Computed properties of ScTi2Ru3 (P-3m1)

ScTi2Ru3 was derived from ScRu (Pm-3m) by replacing 66.7% of the Sc by Ti in an ordered pattern.

PBEsol: plane-wave DFT (VASP), gave the structure

Computing times, on virtual CPUs of a shared server
Method | k-points | One run
PBEsol (VASP) | 10×10×7 | 1.8 min on 1 CPU
One run is the wall time to compute the 6-atom cell from scratch, at fixed geometry with those k-points, plus any analysis of its bands, orbitals and charges, which differs between methods.

The plasma energy is the unscreened one, from the bands' slopes on the Fermi surface, which was sampled on a fine grid of its own, and not on the k-mesh. It is not the plasmon's energy, which is shifted by transitions between bands. Among metals that have been measured, Drude fits to optical data mostly come within 10% of such values for simple and noble metals. They are up to about 40% lower for transition metals and their compounds, and lower still for strongly correlated ones. The mean over directions is a root mean square. The product ρλ of resistivity and mean free path follows from the Fermi surface alone, which was sampled on a fine grid of its own, and not on the k-mesh. It assumes one mean free path λ for all electrons, and gives neither ρ nor λ by itself. The smaller it is, the less resistivity a thin film's or wire's surfaces add. As a guide to real films it is rough: among metals that have been measured, fits to resistivity against thickness match it for some, and are larger for most, at times tenfold. The mean over directions is a harmonic one.

Property | PBEsol
Formation energy (eV/atom) | −0.677
Volume per atom (Å³) | 14.65
Drude plasma energy (mean over directions), in eV | 5.46
Resistivity times mean free path, ρλ (mean over directions), in 10⁻¹⁶ Ω m² | 12.4

It has no band gap in PBEsol, and the states at the Fermi level are mainly Ru d and Ti d.

Its PBEsol energy of mixing from ScRu and TiRu in the Pm-3m structure is −12 meV/atom.

data_ScTi2Ru3
_symmetry_space_group_name_H-M 'P-3m1'
_symmetry_Int_Tables_number 164
_cell_length_a 4.354
_cell_length_b 4.354
_cell_length_c 5.355
_cell_angle_alpha 90
_cell_angle_beta 90
_cell_angle_gamma 120
loop_
_atom_site_label
_atom_site_fract_x
_atom_site_fract_y
_atom_site_fract_z
Ti1 0.6667 0.3333 0.3357
Sc1 0 0 0
Ru1 0.3333 0.6667 0.1762
Ru2 0 0 0.5